MgCdZnSe2S (P1)

MgCdZnSe2S was derived from MgCdZnS3 (Imm2; itself made from ZnS by substitution) by replacing 66.7% of the S by Se in an ordered pattern, then rearranging the Mg and Cd atoms into a pattern of space group P1.

Method
Structure relaxed by HSE06 in the program VASP. Relaxed separately: r2SCAN (VASP).

Computing times, on virtual CPUs of a shared Intel Xeon server
Method | k-points | One run
HSE06 (VASP) | 2×2×2 | 9 min on 16 CPUs
r2SCAN (VASP) | 3×3×2 | 5.1 min on 8 CPUs
mBJ (VASP) | 3×3×2 | 7.2 min on 4 CPUs
mTASK (VASP) | 3×3×2 | 6.5 min on 6 CPUs
PBE0-1/3 (VASP) | 2×2×1 | 4 min on 8 CPUs
One run is the wall time to compute the 24-atom cell from scratch, at fixed geometry with those k-points, plus any analysis of its bands, orbitals and charges, which differs between methods. Semilocal runs correct the energies, forces and stresses of HSE06 (VASP) for a coarse k-mesh, and a single run's time leaves them out.

The formation energy's elemental references include the S8 molecule. The HSE06 k-mesh is coarse, which can put its gap about 0.1 eV off.

Structure
Triclinic, P1 (No. 1), with a = 8.225 Å, b = 8.233 Å, c = 9.269 Å, α = 77.2°, β = 77.2°, γ = 90.0°
Mg (0.175, 0.160, 0.342), (0.672, 0.664, 0.345), (0.155, 0.668, 0.345), (0.505, 0.995, 0.982)
Cd (0.656, 0.166, 0.341), (0.003, 0.011, 0.986), (0.499, 0.513, 0.983), (0.008, 0.496, 0.986)
Se (0.374, 0.623, 0.509), (0.878, 0.122, 0.510), (0.049, 0.797, 0.809), (0.547, 0.291, 0.813), (0.702, 0.951, 0.164), (0.206, 0.456, 0.177), (0.216, 0.958, 0.166), (0.708, 0.467, 0.165)
S (0.872, 0.623, 0.511), (0.365, 0.121, 0.515), (0.048, 0.299, 0.807), (0.547, 0.804, 0.808)
Zn (0.342, 0.841, 0.660), (0.841, 0.342, 0.660), (0.827, 0.829, 0.661), (0.328, 0.329, 0.660)

Properties
Property | Method and value
Band gap (eV) | HSE06 gives 2.54, r2SCAN gives 2.06
Formation energy (eV/atom) | HSE06 gives −1.016, r2SCAN gives −1.042
Volume per atom (Å³) | HSE06 gives 24.84, r2SCAN gives 24.63

In HSE06 the gap is direct in this ordered cell; the conduction edge is mainly Se s, Cd s and Zn s. PBE0-1/3 typically makes a semiconductor's gap 1.1 eV too wide. The hybrid PBE0-1/3 in the program VASP disagrees on the band gap, giving 3.70 eV. mTASK in the program VASP disagrees on the band gap, giving 3.41 eV.

Stability
At 0 K, the machine-learned potential SevenNet-l3i5 finds no imaginary vibration at the zone centre.